Orthorhombic V5C6 from first principles

V5C6 was built from V5B6 (Cmmm) by replacing B by C.

Method
r2SCAN: meta-GGA DFT (VASP), gave the structure
PBEsol: plane-wave DFT (VASP), relaxed for itself

Computing times, on virtual CPUs of a shared Intel Xeon server
Method | k-points | One run
r2SCAN (VASP) | 11×11×11 | not given
r2SCAN (GPAW) | 11×11×11 | 16 min on 8 CPUs
PBEsol (VASP) | 11×11×11 | not given
One run is the wall time to compute the 11-atom cell from scratch, at fixed geometry with those k-points, plus any analysis of its bands, orbitals and charges, which differs between methods.

The cell's proportions changed by 26% as it relaxed. A machine-learned potential finds that this structure, once disturbed, distorts and gains at least 197 meV per atom. The formation energy's elemental references include diamond-cubic C. The density of states is a broadened average over interpolated bands, and can be 20% or more from the value at the Fermi level itself.

Structure
The crystal is orthorhombic (Cmmm). Its primitive cell in JSON:
{"lattice_angstrom": [[0.4839, -3.4492, 0.0], [0.0, 0.0, 2.7671], [-9.4129, -3.0791, 0.0]], "species": ["C", "C", "C", "C", "C", "C", "V", "V", "V", "V", "V"], "fractional": [[0.2864, 0.0, 0.4272], [0.7136, 0.0, 0.5728], [0.0974, 0.5, 0.8052], [0.9026, 0.5, 0.1948], [0.4648, 0.5, 0.0703], [0.5352, 0.5, 0.9297], [0.0, 0.0, 0.0], [0.3903, 0.0, 0.2194], [0.6097, 0.0, 0.7806], [0.2025, 0.5, 0.5951], [0.7975, 0.5, 0.4049]]}

Stability
At 0 K, the machine-learned potential PET-OMat-S finds it unstable, with imaginary vibration at the zone centre (down to 283i cm⁻¹). In r2SCAN it is unstable against its elements.

Properties
Property | Method and value
Formation energy (eV/atom) | r2SCAN gives 0.152, PBEsol gives 0.128
Volume per atom (Å³) | r2SCAN gives 8.54, PBEsol gives 8.29
Density of states within 0.4 eV of E_F (states/eV per atom) | r2SCAN gives 0.53, PBEsol gives 0.55

It has no band gap in r2SCAN, and the states at the Fermi level are mainly V d.